Relaxed structures: SnSi3

Films of SnSi3 with (100) faces were cut to different thicknesses. Hydrogen caps every broken bond. The in-plane lattice was held at the bulk's, and all atoms relaxed.

The (100) surface of SnSi3 (Pmma), 4.0 Å film, hydrogen-capped, relaxed in PBE (GPAW):
16
Lattice="4.0843 0 0 0 11.6311 0 0 0 17.4993" pbc="T T F"
H 2.042 0.075 6.198
H 0 8.346 6.456
H 2.042 5.879 6.58
H 0 2.854 6.711
Sn 2.042 10.758 7.646
Si 0 9.213 7.687
Si 2.042 5.059 7.844
Si 0 3.782 7.898
Si 0 7.849 9.601
Si 2.042 6.572 9.655
Si 0 2.418 9.812
Sn 2.042 0.873 9.853
H 0 8.777 10.788
H 2.042 5.752 10.919
H 0 3.285 11.043
H 2.042 11.556 11.302

The (100) surface of SnSi3 (Pmma), 6.0 Å film, hydrogen-capped, relaxed in PBE (GPAW):
20
Lattice="4.0843 0 0 0 11.6311 0 0 0 19.4958" pbc="T T F"
H 2.042 11.543 6.049
H 0 3.007 6.619
H 2.042 6.047 6.614
H 0 8.252 6.615
Sn 2.042 10.744 7.586
Si 0 3.89 7.84
Si 2.042 5.174 7.842
Si 0 9.203 7.784
Sn 2.042 0.933 9.748
Si 0 2.506 9.748
Si 2.042 6.579 9.748
Si 0 7.893 9.748
Si 0 3.89 11.655
Si 2.042 5.174 11.654
Si 0 9.203 11.712
Sn 2.042 10.744 11.91
H 0 3.007 12.877
H 2.042 6.047 12.881
H 0 8.252 12.881
H 2.042 11.543 13.447

The (100) surface of SnSi3 (Pmma), 8.0 Å film, hydrogen-capped, relaxed in PBE (GPAW):
24
Lattice="4.0843 0 0 0 11.6311 0 0 0 21.4923" pbc="T T F"
H 2.042 11.35 5.93
H 0 3.02 6.624
H 2.042 6.052 6.652
H 0 8.109 6.667
Sn 2.042 10.634 7.509
Si 0 9.105 7.798
Si 0 3.886 7.859
Si 2.042 5.167 7.871
Sn 2.042 0.869 9.627
Si 0 2.444 9.726
Si 2.042 6.535 9.801
Si 0 7.855 9.808
Si 0 3.776 11.685
Si 2.042 5.096 11.691
Si 0 9.187 11.767
Sn 2.042 10.762 11.865
Si 2.042 6.465 13.622
Si 0 7.745 13.634
Si 0 2.526 13.694
Sn 2.042 0.997 13.983
H 0 3.523 14.825
H 2.042 5.579 14.841
H 0 8.611 14.868
H 2.042 0.281 15.562
